Relaxed structures: CsCaBr3

Superlattices of CsCaBr3 and CsCaCl3 were built with (0001) interfaces. Each has n planes of Br and then n of Cl, and n was varied. Each stands free: its atoms and lattice relaxed, so the two kinds of layer share one in-plane lattice. The two pure crystals are given unstrained, in the same structure.

CsCaCl3 (P63/mmc), relaxed in PBE (VASP):
{"group": "P6_3/mmc", "cell": {"a": 7.608, "c": 6.957}, "sites": [["Ca", "2a", 0, 0, 0], ["Cl", "6h", 0.1608, 0.3215, 0.25], ["Cs", "2d", "1/3", "2/3", 0.75]]}
